Relaxed structures: GaAl2N3

One point defect at a time was put into GaAl2N3: N vacancy (site 1 of 6); N vacancy (site 3 of 6). The perfect cell has 36 atoms. Its lattice was held, and the atoms relaxed.

GaAl2N3 (Cm), relaxed in PBE (VASP):
{"group": "Cm", "cell": {"a": 11.577, "b": 3.157, "c": 7.477, "beta": 104.85}, "sites": [["Al", "2a", 0.1098, 0.5, 0.7226], ["Al", "2a", 0.2791, 0, 0.0536], ["Al", "2a", 0.3887, 0.5, 0.7777], ["Al", "2a", 0.444, 0.5, 0.3904], ["Ga", "2a", 0.0558, 0.5, 0.1093], ["Ga", "2a", 0.2234, 0, 0.4455], ["N", "2a", 0.0145, 0, 0.6521], ["N", "2a", 0.0681, 0, 0.2659], ["N", "2a", 0.1857, 0.5, 0.9818], ["N", "2a", 0.2377, 0.5, 0.6035], ["N", "2a", 0.3516, 0, 0.3142], ["N", "2a", 0.4015, 0, 0.9233]]}

A neutral N vacancy (site 1 of 6) in GaAl2N3 (Cm), 36-atom cell, spin-polarized, relaxed in PBE (VASP):
35
Lattice="-1.8921 0 7.2341 -5.7883 -4.736 0.0198 5.7883 -4.736 -0.0198" pbc="T T T"
Al 3.129 -6.322 0.371
Al -2.654 -4.736 0.387
Al 3.129 -3.15 0.371
Ga 0.446 -7.888 0.797
Ga 0.447 -4.736 0.808
Ga 0.446 -1.584 0.797
N 0.318 -6.305 1.947
N -5.501 -4.736 1.928
N 0.318 -3.166 1.947
N -2.307 -7.892 2.266
N -2.304 -4.736 2.265
N -2.307 -1.579 2.266
Al -1.381 -6.317 2.808
Al 4.399 -4.736 2.785
Al -1.381 -3.155 2.808
Ga -4.042 -4.736 3.212
Ga 1.761 -6.254 3.336
Ga 1.761 -3.218 3.336
N -4.19 -6.272 4.382
N -4.19 -3.199 4.382
N -1.072 -6.318 4.704
N -6.873 -4.736 4.716
N -1.072 -3.154 4.704
Al -0.099 -7.902 5.216
Al -0.172 -4.736 5.233
Al -0.099 -1.57 5.216
Al -2.777 -6.316 5.624
Al 3.013 -4.736 5.565
Al -2.777 -3.156 5.624
N -2.892 -7.901 6.668
N -2.866 -4.736 6.687
N -2.892 -1.571 6.668
N -5.499 -6.312 7.106
N 0.314 -4.736 7.058
N -5.499 -3.159 7.106

A neutral N vacancy (site 3 of 6) in GaAl2N3 (Cm), 36-atom cell, spin-polarized, relaxed in PBE (VASP):
35
Lattice="-1.8921 0 7.2341 -5.7883 -4.736 0.0198 5.7883 -4.736 -0.0198" pbc="T T T"
Al 3.145 -6.315 0.382
Al -2.665 -4.735 0.395
Al 3.124 -3.158 0.375
Ga 0.42 -7.742 0.783
Ga 0.42 -4.887 0.783
Ga 0.442 -1.579 0.788
N -5.493 -4.678 1.918
N 0.296 -3.216 1.898
N -2.281 -7.881 2.277
N -2.281 -4.749 2.277
N -2.306 -1.579 2.284
Al 4.416 -4.735 2.806
Al -1.372 -3.158 2.826
Al -1.414 -6.315 2.884
Ga 1.655 -6.315 3.184
Ga -4.051 -4.721 3.228
Ga 1.737 -3.172 3.209
N -4.177 -6.315 4.35
N 1.617 -4.728 4.369
N -4.171 -3.165 4.389
N -1.064 -6.315 4.743
N -6.844 -4.735 4.737
N -1.056 -3.159 4.717
Al -0.084 -7.9 5.236
Al -0.084 -4.73 5.236
Al -0.089 -1.579 5.22
Al -2.78 -6.315 5.637
Al 3.04 -4.743 5.612
Al -2.748 -3.15 5.632
N -2.916 -7.901 6.661
N -2.916 -4.728 6.661
N -2.876 -1.579 6.686
N -5.496 -6.315 7.116
N 0.299 -4.744 7.107
N -5.489 -3.149 7.126
